Relaxed structures: LuPtP

In LuPtP, a fraction x of the Pt atoms was replaced by Pd. Every composition used one cell of 12 atoms with 4 of these sites, and the atoms and the lattice relaxed.

LuPtP (Amm2), relaxed in r2SCAN:
{"group": "Amm2", "cell": {"a": 3.793, "b": 4.074, "c": 7.049}, "sites": [["Lu", "2b", 0.5, 0, 0.0002], ["P", "2a", 0, 0, 0.3332], ["Pt", "2a", 0, 0, 0.6667]]}

LuPtP (Amm2), relaxed in PBEsol:
{"group": "Amm2", "cell": {"a": 3.729, "b": 4.057, "c": 7.036}, "sites": [["Lu", "2a", 0, 0, 0.0002], ["P", "2b", 0.5, 0, 0.6665], ["Pt", "2b", 0.5, 0, 0.3334]]}

LuPtP (Amm2), relaxed in HSE06:
{"group": "Amm2", "cell": {"a": 3.799, "b": 4.08, "c": 7.052}, "sites": [["Lu", "2a", 0, 0, 0.0004], ["P", "2b", 0.5, 0, 0.3329], ["Pt", "2b", 0.5, 0, 0.6667]]}

LuPtP (Amm2), relaxed in HSE12s:
{"group": "Amm2", "cell": {"a": 3.804, "b": 4.076, "c": 7.043}, "sites": [["Lu", "2a", 0, 0, 0.0004], ["P", "2b", 0.5, 0, 0.3329], ["Pt", "2b", 0.5, 0, 0.6667]]}

Lu4PdPt3P4 (Fmm2), relaxed in PBEsol:
{"group": "Fmm2", "cell": {"a": 7.434, "b": 8.121, "c": 14.063}, "sites": [["Lu", "8b", 0.25, 0.25, 0.0002], ["Lu", "8d", 0.249, 0, 0.7498], ["P", "4a", 0, 0, 0.0833], ["P", "4a", 0, 0, 0.5827], ["P", "8c", 0, 0.2493, 0.3336], ["Pd", "4a", 0, 0, 0.4165], ["Pt", "4a", 0, 0, 0.9168], ["Pt", "8c", 0, 0.2497, 0.1667]]}

Lu4PdPt3P4 (Fmm2), relaxed in HSE06:
{"group": "Fmm2", "cell": {"a": 7.571, "b": 8.169, "c": 14.113}, "sites": [["Lu", "8b", 0.25, 0.25, 0], ["Lu", "8d", 0.2488, 0, 0.7496], ["P", "4a", 0, 0, 0.0836], ["P", "4a", 0, 0, 0.5833], ["P", "8c", 0, 0.2498, 0.3337], ["Pd", "4a", 0, 0, 0.4165], ["Pt", "4a", 0, 0, 0.917], ["Pt", "8c", 0, 0.2494, 0.1665]]}

Lu2PdPtP2 (Cm), relaxed in r2SCAN:
{"group": "Cm", "cell": {"a": 8.149, "b": 7.536, "c": 4.076, "beta": 119.93}, "sites": [["Lu", "4b", 0.2498, 0.2488, 0.0002], ["P", "2a", 0.0828, 0, 0.3323], ["P", "2a", 0.0841, 0.5, 0.3336], ["Pd", "2a", 0.4161, 0.5, 0.6661], ["Pt", "2a", 0.4175, 0, 0.6675]]}

Lu2PdPtP2 (Cm), relaxed in PBEsol:
{"group": "Cm", "cell": {"a": 8.119, "b": 7.412, "c": 4.061, "beta": 120.01}, "sites": [["Lu", "4b", 0.25, 0.2509, 0], ["P", "2a", 0.4158, 0, 0.6658], ["P", "2a", 0.4178, 0.5, 0.6679], ["Pd", "2a", 0.0836, 0, 0.3337], ["Pt", "2a", 0.0828, 0.5, 0.3327]]}

Lu2PdPtP2 (Cm), relaxed in HSE06:
{"group": "Cm", "cell": {"a": 8.163, "b": 7.543, "c": 4.083, "beta": 119.95}, "sites": [["Lu", "4b", 0.2498, 0.2488, 0.0002], ["P", "2a", 0.0831, 0, 0.3327], ["P", "2a", 0.0838, 0.5, 0.3334], ["Pd", "2a", 0.4159, 0.5, 0.666], ["Pt", "2a", 0.4177, 0, 0.6677]]}

Lu2PdPtP2 (Cm), relaxed in HSE12s:
{"group": "Cm", "cell": {"a": 8.157, "b": 7.551, "c": 4.08, "beta": 119.96}, "sites": [["Lu", "4b", 0.2498, 0.2488, 0.0001], ["P", "2a", 0.0833, 0, 0.333], ["P", "2a", 0.0835, 0.5, 0.3332], ["Pd", "2a", 0.4158, 0.5, 0.6659], ["Pt", "2a", 0.4178, 0, 0.6678]]}

Lu4Pd3PtP4 (Fmm2), relaxed in PBEsol:
{"group": "Fmm2", "cell": {"a": 7.392, "b": 8.116, "c": 14.073}, "sites": [["Lu", "8b", 0.25, 0.25, 0.4998], ["Lu", "8d", 0.2491, 0, 0.7504], ["P", "4a", 0, 0, 0.0838], ["P", "4a", 0, 0, 0.5834], ["P", "8c", 0, 0.2492, 0.3329], ["Pd", "4a", 0, 0, 0.4166], ["Pd", "8c", 0, 0.2497, 0.1667], ["Pt", "4a", 0, 0, 0.9168]]}

Lu4Pd3PtP4 (Fmm2), relaxed in HSE06:
{"group": "Fmm2", "cell": {"a": 7.516, "b": 8.176, "c": 14.156}, "sites": [["Lu", "8b", 0.25, 0.25, 0.4996], ["Lu", "8d", 0.2488, 0, 0.7503], ["P", "4a", 0, 0, 0.0836], ["P", "4a", 0, 0, 0.5835], ["P", "8c", 0, 0.2496, 0.3332], ["Pd", "4a", 0, 0, 0.4164], ["Pd", "8c", 0, 0.2493, 0.1668], ["Pt", "4a", 0, 0, 0.9167]]}

LuPdP (Amm2), relaxed in r2SCAN:
{"group": "Amm2", "cell": {"a": 3.745, "b": 4.08, "c": 7.071}, "sites": [["Lu", "2b", 0.5, 0, 0], ["P", "2a", 0, 0, 0.6666], ["Pd", "2a", 0, 0, 0.3334]]}

LuPdP (Amm2), relaxed in PBEsol:
{"group": "Amm2", "cell": {"a": 3.686, "b": 4.058, "c": 7.038}, "sites": [["Lu", "2a", 0, 0, 0.0002], ["P", "2b", 0.5, 0, 0.6664], ["Pd", "2b", 0.5, 0, 0.3334]]}

LuPdP (Amm2), relaxed in HSE06:
{"group": "Amm2", "cell": {"a": 3.745, "b": 4.094, "c": 7.084}, "sites": [["Lu", "2b", 0.5, 0, 0.0001], ["P", "2a", 0, 0, 0.3332], ["Pd", "2a", 0, 0, 0.6667]]}

LuPdP (started in Amm2), relaxed in HSE12s:
{"group": "P-6m2", "cell": {"a": 4.09, "c": 3.747}, "sites": [["Lu", "1e", "2/3", "1/3", 0], ["P", "1d", "1/3", "2/3", 0.5], ["Pd", "1b", 0, 0, 0.5]]}
